Relaxed structures: ZnAl2O4

In ZnAl2O4, one Zn atom in 8 was replaced by Be, C or Nb. All runs used one cell of 56 atoms, in which the atoms and the lattice relaxed.

Be substituting for Zn in ZnAl2O4 (Fd-3m), 1 in 8, relaxed in r2SCAN (VASP):
{"group": "P-43m", "cell": {"a": 8.035}, "sites": [["Al", "4e", 0.126, 0.126, 0.874], ["Al", "12i", 0.1287, 0.3776, 0.6224], ["Be", "1b", 0.5, 0.5, 0.5], ["O", "4e", 0.111, 0.111, 0.111], ["O", "4e", 0.3731, 0.3731, 0.6269], ["O", "12i", 0.1096, 0.3886, 0.3886], ["O", "12i", 0.1421, 0.1421, 0.6373], ["Zn", "3d", 0, 0, 0.5], ["Zn", "4e", 0.2507, 0.2507, 0.2507]]}

Be substituting for Zn in ZnAl2O4 (Fd-3m), 1 in 8, relaxed in PBEsol (VASP):
{"group": "P-43m", "cell": {"a": 8.051}, "sites": [["Al", "4e", 0.1259, 0.1259, 0.8741], ["Al", "12i", 0.1289, 0.3776, 0.6224], ["Be", "1b", 0.5, 0.5, 0.5], ["O", "4e", 0.1112, 0.1112, 0.1112], ["O", "4e", 0.3734, 0.3734, 0.6266], ["O", "12i", 0.1098, 0.3883, 0.3883], ["O", "12i", 0.1418, 0.1418, 0.6371], ["Zn", "3d", 0, 0, 0.5], ["Zn", "4e", 0.2506, 0.2506, 0.2506]]}

C substituting for Zn in ZnAl2O4 (Fd-3m), 1 in 8, relaxed in r2SCAN (VASP):
{"group": "R3m", "cell": {"a": 11.54, "c": 13.859}, "sites": [["Al", "3a", 0, 0, 0.6229], ["Al", "9b", 0.0043, 0.5022, 0.6252], ["Al", "9b", 0.0829, 0.1658, 0.7906], ["Al", "9b", 0.1816, 0.0908, 0.4644], ["Al", "18c", 0.0876, 0.4176, 0.794], ["C", "3a", 0, 0, 0.275], ["O", "3a", 0, 0, 0.3629], ["O", "3a", 0, 0, 0.8597], ["O", "9b", 0.0027, 0.5014, 0.3872], ["O", "9b", 0.0043, 0.5022, 0.8656], ["O", "9b", 0.0721, 0.1441, 0.5292], ["O", "9b", 0.0926, 0.1852, 0.0481], ["O", "9b", 0.1467, 0.0733, 0.7095], ["O", "9b", 0.1994, 0.0997, 0.2051], ["O", "18c", 0.0162, 0.2551, 0.8695], ["O", "18c", 0.093, 0.4051, 0.0494], ["Zn", "3a", 0, 0, 0.0023], ["Zn", "9b", 0.0006, 0.5003, 0.2477], ["Zn", "9b", 0.0033, 0.5016, 0.0062]]}

C substituting for Zn in ZnAl2O4 (Fd-3m), 1 in 8, relaxed in PBEsol (VASP):
{"group": "R3m", "cell": {"a": 11.559, "c": 13.887}, "sites": [["Al", "3a", 0, 0, 0.623], ["Al", "9b", 0.0043, 0.5021, 0.6252], ["Al", "9b", 0.0829, 0.1659, 0.7907], ["Al", "9b", 0.181, 0.0905, 0.464], ["Al", "18c", 0.0875, 0.4177, 0.794], ["C", "3a", 0, 0, 0.2736], ["O", "3a", 0, 0, 0.3623], ["O", "3a", 0, 0, 0.86], ["O", "9b", 0.0025, 0.5013, 0.3871], ["O", "9b", 0.0042, 0.5021, 0.8657], ["O", "9b", 0.0723, 0.1445, 0.5294], ["O", "9b", 0.0924, 0.1848, 0.048], ["O", "9b", 0.1471, 0.0735, 0.7096], ["O", "9b", 0.1982, 0.0991, 0.2055], ["O", "18c", 0.016, 0.2552, 0.8696], ["O", "18c", 0.0927, 0.4052, 0.0492], ["Zn", "3a", 0, 0, 0.0023], ["Zn", "9b", 0.0006, 0.5003, 0.2478], ["Zn", "9b", 0.0033, 0.5017, 0.0061]]}

Nb substituting for Zn in ZnAl2O4 (Fd-3m), 1 in 8, spin-polarized, relaxed in r2SCAN (VASP):
{"group": "P-43m", "cell": {"a": 8.135}, "sites": [["Al", "4e", 0.1243, 0.1243, 0.8757], ["Al", "12i", 0.1209, 0.3729, 0.6271], ["Nb", "1b", 0.5, 0.5, 0.5], ["O", "4e", 0.1103, 0.1103, 0.1103], ["O", "4e", 0.3542, 0.3542, 0.6458], ["O", "12i", 0.1117, 0.3902, 0.3902], ["O", "12i", 0.1381, 0.1381, 0.6406], ["Zn", "3d", 0, 0, 0.5], ["Zn", "4e", 0.2491, 0.2491, 0.2491]]}

Nb substituting for Zn in ZnAl2O4 (Fd-3m), 1 in 8, spin-polarized, relaxed in PBEsol (VASP):
{"group": "P-43m", "cell": {"a": 8.151}, "sites": [["Al", "4e", 0.1244, 0.1244, 0.8756], ["Al", "12i", 0.1209, 0.3732, 0.6268], ["Nb", "1b", 0.5, 0.5, 0.5], ["O", "4e", 0.1105, 0.1105, 0.1105], ["O", "4e", 0.3557, 0.3557, 0.6443], ["O", "12i", 0.1121, 0.39, 0.39], ["O", "12i", 0.1383, 0.1383, 0.64], ["Zn", "3d", 0, 0, 0.5], ["Zn", "4e", 0.2489, 0.2489, 0.2489]]}
